Relaxed structures: Hf2ZrNb2S10

Sheets with different numbers of (001) layers were taken from layered Hf2ZrNb2S10, stacked as in the bulk. Indices refer to the conventional cell of the ordered crystal (Cm). Each sheet stands free in vacuum, and its atoms and in-plane lattice relaxed.

Hf2ZrNb2S10 (Cm), relaxed in r2SCAN+D3(BJ):
{"group": "Cm", "cell": {"a": 30.612, "b": 3.528, "c": 5.853, "beta": 90.16}, "sites": [["Hf", "2a", 0.0001, 0, 0.9992], ["Hf", "2a", 0.1034, 0.5, 0.0087], ["Nb", "2a", 0.205, 0, 0.0055], ["Nb", "2a", 0.2951, 0.5, 0.9959], ["S", "2a", 0.0345, 0.5, 0.2506], ["S", "2a", 0.0693, 0, 0.7571], ["S", "2a", 0.1379, 0, 0.2582], ["S", "2a", 0.1709, 0.5, 0.7588], ["S", "2a", 0.234, 0.5, 0.2643], ["S", "2a", 0.2657, 0, 0.7368], ["S", "2a", 0.3286, 0, 0.2442], ["S", "2a", 0.3612, 0.5, 0.7381], ["S", "2a", 0.4317, 0.5, 0.2441], ["S", "2a", 0.4663, 0, 0.7474], ["Zr", "2a", 0.3963, 0, 0.9909]]}

A sheet of Hf2ZrNb2S10 (Cm), 1 layer, relaxed in PBE+D3(BJ):
15
Lattice="15.303 -0.001 0 -0.4013 3.4825 0 0 0 16.1271" pbc="T T F"
S 4.165 0.48 6.528
S 6.858 2.555 6.499
S 9.922 1.143 6.609
S 0.833 1.86 6.578
S 12.828 3.243 6.62
Nb 6.192 0.714 8.027
Hf 2.928 2.102 8.016
Hf 15.301 -0.001 8.078
Zr 11.959 1.378 8.121
Nb 8.722 2.769 8.089
S 2.101 0.242 9.516
S 4.974 2.337 9.498
S 8.039 0.926 9.618
S 14.081 1.623 9.576
S 10.712 2.999 9.625

A sheet of Hf2ZrNb2S10 (Cm), 1 layer, relaxed in r2SCAN+D3(BJ):
15
Lattice="15.4373 -0.0013 0 -0.4049 3.5135 0 0 0 16.1271" pbc="T T F"
S 4.193 0.483 6.549
S 6.919 2.577 6.514
S 10.011 1.154 6.64
S 0.836 1.876 6.6
S 12.947 3.272 6.647
Nb 6.247 0.72 8.022
Hf 2.947 2.12 8.009
Hf 0.004 0.001 8.078
Zr 12.076 1.391 8.129
Nb 8.79 2.793 8.093
S 2.12 0.244 9.488
S 5.01 2.357 9.468
S 8.101 0.933 9.602
S 14.217 1.638 9.555
S 10.808 3.025 9.605

A sheet of Hf2ZrNb2S10 (Cm), 2 layers, relaxed in PBE+D3(BJ):
30
Lattice="15.2767 0.0004 0 -0.4003 3.4748 0 0 0 21.8531" pbc="T T F"
S 4.172 0.481 6.524
S 0.844 1.858 6.546
S 6.849 2.55 6.513
S 9.894 1.14 6.603
S 12.802 3.236 6.585
Hf 15.274 0 8.04
Nb 6.183 0.712 8.049
Hf 2.923 2.097 8.003
Zr 11.939 1.376 8.094
Nb 8.712 2.765 8.1
S 2.084 0.24 9.492
S 14.06 1.621 9.539
S 4.953 2.331 9.507
S 8.026 0.925 9.63
S 10.707 2.995 9.61
S 6.861 2.55 12.218
S 4.162 0.479 12.272
S 9.926 1.144 12.329
S 0.845 1.858 12.337
S 12.83 3.239 12.362
Nb 6.19 0.713 13.747
Hf 0.012 0.001 13.833
Hf 2.938 2.099 13.771
Nb 8.719 2.766 13.799
Zr 11.952 1.378 13.855
S 4.987 2.335 15.234
S 2.113 0.243 15.273
S 8.035 0.926 15.337
S 14.058 1.62 15.327
S 10.696 2.994 15.353

A sheet of Hf2ZrNb2S10 (Cm), 2 layers, relaxed in r2SCAN+D3(BJ):
30
Lattice="15.4236 -0.0006 0 -0.4044 3.509 0 0 0 21.8531" pbc="T T F"
S 4.197 0.484 6.481
S 0.844 1.875 6.511
S 6.914 2.575 6.457
S 9.994 1.152 6.567
S 12.933 3.268 6.553
Hf 2.943 2.117 7.935
Hf 0.003 0 7.985
Nb 6.24 0.719 7.971
Zr 12.065 1.39 8.039
Nb 8.786 2.79 8.031
S 2.107 0.243 9.407
S 4.997 2.354 9.409
S 8.094 0.933 9.541
S 14.204 1.637 9.46
S 10.807 3.023 9.524
S 6.929 2.576 12.307
S 4.199 0.484 12.355
S 10.021 1.155 12.43
S 0.851 1.876 12.414
S 12.956 3.27 12.45
Nb 6.251 0.72 13.815
Hf 2.959 2.119 13.823
Hf 0.018 0.002 13.889
Zr 12.079 1.392 13.928
Nb 8.797 2.791 13.876
S 2.133 0.246 15.302
S 5.024 2.357 15.27
S 8.105 0.934 15.391
S 14.212 1.637 15.364
S 10.806 3.023 15.4
